Relaxed structures: LaMn2Ge2C

In LaMn2Ge2C, every La atom was replaced by Y or Pr. Each began in the structure of LaMn2Ge2C, and the atoms and the lattice relaxed within its symmetry.

YMn2Ge2C (P4/mmm), held on the lattice of LaMn2Ge2C, spin-polarized, relaxed in PBE (VASP):
{"group": "P4/mmm", "cell": {"a": 3.981, "c": 5.62}, "sites": [["C", "1b", 0, 0, 0.5], ["Ge", "2h", 0.5, 0.5, 0.2254], ["Mn", "2e", 0, 0.5, 0.5], ["Y", "1a", 0, 0, 0]]}
